Relaxed structures: Li3H3N2

One point defect at a time was put into Li3H3N2: H vacancy (site 1 of 2); N vacancy (4-fold site); N interstitial. The perfect cell has 32 atoms. Its lattice was held, and the atoms relaxed.

Li3H3N2 (Pm), relaxed in PBEsol (Quantum ESPRESSO):
{"group": "Pm", "cell": {"a": 3.672, "b": 3.389, "c": 5.13, "beta": 90.8}, "sites": [["H", "1a", 0.1574, 0, 0.3899], ["H", "2c", 0.4178, 0.2637, 0.6761], ["Li", "1a", 0.496, 0, 0.0776], ["Li", "1b", 0.0014, 0.5, 0.9972], ["Li", "1b", 0.8412, 0.5, 0.4349], ["N", "1a", 0.9759, 0, 0.2309], ["N", "1b", 0.5204, 0.5, 0.7834]]}

A neutral H vacancy (site 1 of 2) in Li3H3N2 (Pm), 32-atom cell, spin-polarized, relaxed in PBEsol (Quantum ESPRESSO):
31
Lattice="0 -6.7777 0 3.5547 3.3889 5.1614 -3.7893 3.3889 5.0961" pbc="T T T"
N -0.113 -5.083 1.203
N -0.127 -1.694 1.16
H 0.605 -5.083 1.963
Li -0.541 -3.308 2.285
Li -0.541 -0.081 2.285
H -2.246 -2.612 3.369
H 1.407 -2.594 3.399
H -2.246 -0.777 3.369
H 1.407 -0.795 3.399
H -2.121 -4.208 3.499
H 1.482 -4.199 3.488
H -2.121 0.819 3.499
H 1.482 0.81 3.488
N 1.772 -3.352 4.017
N -1.869 -3.34 4.01
N -1.869 -0.049 4.01
N 1.772 -0.037 4.017
Li -0.129 -3.366 5.118
Li -0.129 -0.023 5.118
Li -1.953 -1.694 5.455
Li 1.632 1.694 5.534
Li 1.68 -1.694 5.561
Li -2.036 1.694 5.685
N -0.246 -1.694 6.346
N -0.24 1.694 6.312
H 0.421 1.694 7.123
H 0.389 -1.694 7.177
Li -0.752 0.004 7.37
Li -0.752 3.385 7.37
Li -0.246 0.029 10.206
Li -0.246 3.36 10.206

A neutral H vacancy (site 1 of 2) in Li3H3N2 (Pm), 32-atom cell, spin-polarized, relaxed in r2SCAN (VASP):
31
Lattice="0 -6.7743 0 3.5845 3.3872 5.1949 -3.7526 3.3872 5.082" pbc="T T T"
N -0.144 -1.694 1.13
N -0.114 -5.081 1.188
H 0.545 -5.081 1.979
Li -0.564 -3.352 2.215
Li -0.564 -0.035 2.215
H -2.197 -2.614 3.396
H -2.197 -0.773 3.396
H -2.09 -4.189 3.48
H 1.511 -4.183 3.52
H 1.469 -2.605 3.486
H 1.469 -0.782 3.486
H -2.09 0.802 3.48
H 1.511 0.796 3.52
N -1.82 -3.35 3.998
N -1.82 -0.037 3.998
N 1.824 -3.375 4.063
N 1.824 -0.012 4.063
Li -0.108 -3.367 5.129
Li -0.108 -0.02 5.129
Li -1.921 -1.694 5.468
Li 1.72 -1.694 5.567
Li -1.99 1.694 5.605
Li 1.639 1.694 5.55
N -0.208 -1.694 6.341
N -0.234 1.694 6.329
H 0.436 -1.694 7.148
H 0.412 1.694 7.133
Li -0.7 -0.005 7.386
Li -0.7 3.392 7.386
Li -0.156 0.047 10.255
Li -0.156 3.34 10.255

A neutral N vacancy (4-fold site) in Li3H3N2 (Pm), 32-atom cell, spin-polarized, relaxed in PBEsol (Quantum ESPRESSO):
31
Lattice="0 -6.7777 0 3.5547 3.3889 5.1614 -3.7893 3.3889 5.0961" pbc="T T T"
N -0.094 -5.093 1.143
N -0.094 -1.684 1.143
H 0.493 -5.234 2.006
H 0.493 -1.544 2.006
Li -0.788 0 2.172
Li -0.248 -3.389 2.294
H -1.976 -4.194 3.275
H -1.976 -2.584 3.275
H -2.391 -0.799 3.52
H -2.391 0.799 3.52
H 1.455 -3.865 3.642
H 1.455 -2.913 3.642
H 1.455 -0.853 3.586
H 1.455 0.853 3.586
N -1.891 -3.389 3.929
N -1.9 0 3.97
N 1.846 0 4.074
Li -0.139 0 5.008
Li -0.189 -3.389 5.111
Li -3.612 3.389 5.127
Li -1.981 -1.614 5.48
Li -1.981 1.614 5.48
Li 1.684 -1.454 5.612
Li 1.684 1.454 5.612
N -0.232 -1.7 6.256
N -0.232 1.7 6.256
H 0.329 -1.777 7.135
H 0.329 1.777 7.135
Li -0.726 0 7.278
Li -0.906 3.389 7.333
Li -0.234 3.389 10.238

A neutral N vacancy (4-fold site) in Li3H3N2 (Pm), 32-atom cell, spin-polarized, relaxed in r2SCAN (VASP) (doubtful):
31
Lattice="0 -6.7743 0 3.5845 3.3872 5.1949 -3.7526 3.3872 5.082" pbc="T T T"
N -0.106 -5.089 1.137
N -0.106 -1.685 1.137
H 0.5 -5.242 1.961
H 0.5 -1.532 1.961
Li -0.755 0 2.161
Li -0.258 -3.387 2.301
H -1.961 -4.175 3.326
H -1.961 -2.6 3.326
H -2.329 -0.787 3.476
H -2.329 0.787 3.476
H 1.539 -0.828 3.604
H 1.539 0.828 3.604
H 1.572 -3.996 3.809
H 1.572 -2.778 3.809
N -1.869 0 3.942
N -1.826 -3.387 3.965
N 1.884 0 4.106
Li -0.131 0 5.033
Li -3.679 -3.387 5.051
Li -0.076 -3.387 5.118
Li -3.729 0 5.064
Li -1.948 -1.709 5.432
Li -1.948 1.709 5.432
Li 1.707 -1.465 5.595
Li 1.707 1.465 5.595
N -0.227 -1.689 6.276
N -0.227 1.689 6.276
H 0.329 -1.617 7.142
H 0.329 1.617 7.142
Li -0.939 0 7.258
Li -0.745 3.387 7.349

A neutral N interstitial in Li3H3N2 (Pm), 32-atom cell, spin-polarized, relaxed in PBEsol (Quantum ESPRESSO):
33
Lattice="0 -6.7777 0 3.5547 3.3889 5.1614 -3.7893 3.3889 5.0961" pbc="T T T"
Li 0.003 -3.427 0.138
Li 0.003 0.038 0.138
N -0.196 -1.694 1.222
N -0.202 -5.083 1.298
H 0.402 -5.083 2.149
H 0.391 -1.694 2.085
Li -0.828 -3.328 2.276
Li -0.828 -0.061 2.276
H 1.873 -2.578 3.448
H 1.873 -0.811 3.448
H 1.078 -3.969 3.553
H -2.506 -2.64 3.591
H -2.506 -0.749 3.591
H 1.078 0.58 3.553
H -2.201 -4.231 3.69
H -2.201 0.843 3.69
N 1.728 -3.372 4.108
N -1.913 -3.329 4.116
N -1.913 -0.059 4.116
N 1.728 -0.017 4.108
Li -0.119 -3.265 5.12
Li -0.119 -0.124 5.12
Li 2.013 1.694 5.066
Li 1.675 -1.694 5.47
Li -1.978 -1.694 5.629
Li -2 1.694 5.788
N 0.175 1.694 6.181
N -0.2 -1.694 6.413
H 1.163 1.694 6.565
H 0.632 -1.694 7.05
N -0.654 1.694 7.282
Li -0.709 -0.237 7.633
Li -0.709 3.626 7.633

A neutral N interstitial in Li3H3N2 (Pm), 32-atom cell, spin-polarized, relaxed in r2SCAN (VASP):
33
Lattice="0 -6.7743 0 3.5845 3.3872 5.1949 -3.7526 3.3872 5.082" pbc="T T T"
Li -0.008 -3.419 0.116
Li -0.008 0.032 0.116
N -0.193 -1.694 1.217
N -0.186 -5.081 1.287
H 0.441 -1.694 2.028
H 0.416 -5.081 2.124
Li -0.748 -3.326 2.273
Li -0.748 -0.062 2.273
H 1.869 -2.576 3.52
H 1.869 -0.812 3.52
H -2.135 -4.208 3.626
H 1.125 -3.97 3.628
H -2.4 -2.64 3.597
H -2.4 -0.747 3.597
H 1.125 0.582 3.628
H -2.135 0.82 3.626
N -1.866 -3.351 4.115
N -1.866 -0.036 4.115
N 1.765 -3.367 4.157
N 1.765 -0.02 4.157
Li 2.006 1.694 5.137
Li -0.085 -3.28 5.157
Li -0.085 -0.107 5.157
Li 1.693 -1.694 5.541
Li -1.948 -1.694 5.633
Li -2.014 1.694 5.682
N 0.223 1.694 6.163
N -0.192 -1.694 6.433
H 1.153 1.694 6.627
H 0.595 -1.694 7.101
N -0.714 1.694 7.176
Li -0.692 -0.204 7.632
Li -0.692 3.591 7.632
